HfZrTi4V2Si8 (Cmmm)

HfZrTi4V2Si8 was built from ZrTi2VSi4 (Pmm2; itself made from TiSi by substitution) by replacing 50% of the Zr by Hf in an ordered pattern.

We optimised the atoms and lattice with plane-wave PBEsol in Quantum ESPRESSO, keeping the symmetry. We then ran MS2 (VASP) on the result. For comparison we relaxed it with the machine-learned potential PET-OMat-S.

Computing times, on virtual CPUs of a shared server
Method | k-points | One run
PBEsol (Quantum ESPRESSO) | 6×6×4 | 3.9 min on 8 CPUs
MS2 (VASP) | 6×6×4 | not given
PET-OMat-S | n/a | under 1 s on 1 CPU
One run is the wall time to compute the 16-atom cell from scratch, at fixed geometry with those k-points, plus any analysis of its bands, orbitals and charges, which differs between methods.

A machine-learned potential finds that this structure, once disturbed, distorts and gains at least 9 meV per atom. The density of states is a broadened average over interpolated bands, and can be 20% or more from the value at the Fermi level itself. The k-mesh alone can make changes of about 3% in the density of states, so its trend here is hardly resolved.

The crystal is orthorhombic (Cmmm). Its primitive cell in extended XYZ format, in Å:
16
Lattice="-3.5868 0 -4.2914 3.5868 0 -4.2914 0 -7.5505 0" pbc="T T T"
Si 0.005 -1.777 -6.219
Si -0.005 -1.777 -1.928
Si 0.005 -5.774 -6.219
Si -0.005 -5.774 -1.928
Si -1.793 -5.75 -4.063
Si 1.793 -5.75 -4.085
Si -1.793 -1.8 -4.063
Si 1.793 -1.8 -4.085
Ti 0 -3.775 -8.365
Ti 0 -3.775 -4.074
Ti 1.793 0 -6.219
Ti -1.793 0 -6.219
V 0 0 -8.365
V 0 0 -4.074
Hf 1.793 -3.775 -6.219
Zr -1.793 -3.775 -6.219

Method | Formation energy (eV/atom) | Volume per atom (Å³) | Bulk modulus (GPa) | Density of states within 0.4 eV of E_F (states/eV per atom)
PBEsol | −0.516 | 14.53 | n/a | 0.61
PET-OMat-S | −0.433 | 15.07 | 131 | n/a
MS2 | n/a | n/a | n/a | 0.54

It has no band gap in PBEsol, and the states at the Fermi level are mainly Ti d and V d.

At 0 K, PET-OMat-S finds it unstable, with imaginary vibration at the zone centre (down to 68i cm⁻¹).